Relaxed structures: Ti3Ru4Al

In Ti3Ru4Al, every Al atom was replaced by Cu, Ta or Pt. Each began in the structure of Ti3Ru4Al, and the atoms and the lattice relaxed within its symmetry.

Ti3Ru4Cu (Pmmm), relaxed in PBEsol:
{"group": "Pmmm", "cell": {"a": 3.083, "b": 4.208, "c": 8.431}, "sites": [["Cu", "1c", 0, 0, 0.5], ["Ru", "1f", 0.5, 0.5, 0], ["Ru", "1h", 0.5, 0.5, 0.5], ["Ru", "2s", 0.5, 0, 0.2505], ["Ti", "1a", 0, 0, 0], ["Ti", "2r", 0, 0.5, 0.2632]]}

Ti3Ru4Ta (Pmmm), relaxed in PBEsol:
{"group": "Pmmm", "cell": {"a": 3.07, "b": 4.349, "c": 8.679}, "sites": [["Ru", "1f", 0.5, 0.5, 0], ["Ru", "1h", 0.5, 0.5, 0.5], ["Ru", "2s", 0.5, 0, 0.2475], ["Ta", "1c", 0, 0, 0.5], ["Ti", "1a", 0, 0, 0], ["Ti", "2r", 0, 0.5, 0.2448]]}

Ti3Ru4Pt (Pmmm), unstable to distortion according to a learned potential, relaxed in PBEsol:
{"group": "Pmmm", "cell": {"a": 3.164, "b": 4.243, "c": 8.466}, "sites": [["Pt", "1c", 0, 0, 0.5], ["Ru", "1f", 0.5, 0.5, 0], ["Ru", "1h", 0.5, 0.5, 0.5], ["Ru", "2s", 0.5, 0, 0.2443], ["Ti", "1a", 0, 0, 0], ["Ti", "2r", 0, 0.5, 0.2637]]}

Ti3Ru4Cu (Pmmm), held on the lattice of Ti3Ru4Al, relaxed in r2SCAN:
{"group": "Pmmm", "cell": {"a": 3.059, "b": 4.289, "c": 8.609}, "sites": [["Cu", "1c", 0, 0, 0.5], ["Ru", "1f", 0.5, 0.5, 0], ["Ru", "1h", 0.5, 0.5, 0.5], ["Ru", "2s", 0.5, 0, 0.2495], ["Ti", "1a", 0, 0, 0], ["Ti", "2r", 0, 0.5, 0.2617]]}

Ti3Ru4Cu (Pmmm), held on the lattice of Ti3Ru4Al, relaxed in PBEsol:
{"group": "Pmmm", "cell": {"a": 3.044, "b": 4.265, "c": 8.56}, "sites": [["Cu", "1c", 0, 0, 0.5], ["Ru", "1f", 0.5, 0.5, 0], ["Ru", "1h", 0.5, 0.5, 0.5], ["Ru", "2s", 0.5, 0, 0.2494], ["Ti", "1a", 0, 0, 0], ["Ti", "2r", 0, 0.5, 0.2618]]}
